Computed properties of Hg2PoTe (P4/mmm)

This crystal was built from HgPo (Fm-3m) by replacing 50% of the Po by Te in an ordered pattern.

Our DFT code relaxed the cell in r2SCAN, with our DFT code's soft PAW datasets, plane waves to 600 eV, Gaussian smearing of 0.1 eV. A copy was also relaxed with PBEsol (our DFT code), the machine-learned potential PET-MAD-S 1.6 and the hybrid HSE06 (our DFT code).

Computing times, on virtual CPUs of a shared AMD EPYC server
Method | k-points | One run
r2SCAN (our DFT code) | 9×9×6 | 58 s on 1 CPU
r2SCAN (VASP) | 9×9×6 | not given
PBEsol (our DFT code) | 9×9×6 | 48 s on 1 CPU
mBEEF (VASP) | 9×9×6 | not given
r2SCAN+D3(BJ) (our DFT code) | 9×9×6 | 34 s on 1 CPU
HSE06 (our DFT code) | 9×9×6 | 87 s on 12 CPUs
HSE12 (our DFT code) | 9×9×6 | 81 s on 12 CPUs
PET-MAD-S 1.6 | n/a | under 1 s on 1 CPU
One run is the wall time to compute the 4-atom cell from scratch, at fixed geometry with those k-points, plus any analysis of its bands, orbitals and charges, which differs between methods.

Spin-orbit coupling splits the 6p bands of Po by 2 eV or more, so the gaps, masses and densities of states of a method without it are rough. HSE06 tends to make a metal's bands too wide and its moments too large, so a GGA is often nearer to measurement. The density of states is a broadened average over interpolated bands, and can be 20% or more from the value at the Fermi level itself.

The crystal is tetragonal (P4/mmm). Its primitive cell in JSON:
{"lattice_angstrom": [[0.0, 3.091, -3.091], [0.0, 3.091, 3.091], [6.1523, 0.0, 0.0]], "species": ["Hg", "Hg", "Po", "Te"], "fractional": [[0.0, 0.0, 0.0], [0.5, 0.5, 0.5], [0.0, 0.0, 0.5], [0.5, 0.5, 0.0]]}

At 0 K, PBEsol finds no imaginary vibration at the zone centre, though PET-MAD-S 1.6 finds a vibration that is very soft or unstable.

Property | Method and value
Formation energy (eV/atom) | r2SCAN gives −0.020, PBEsol gives −0.030, PET-MAD-S 1.6 gives −0.015, HSE06 gives −0.037
Bulk modulus (GPa) | PBEsol gives 57, PET-MAD-S 1.6 gives 50, HSE06 gives 52
Density of states within 0.4 eV of E_F (states/eV per atom) | r2SCAN gives 0.54, PBEsol gives 0.54, HSE06 gives 0.48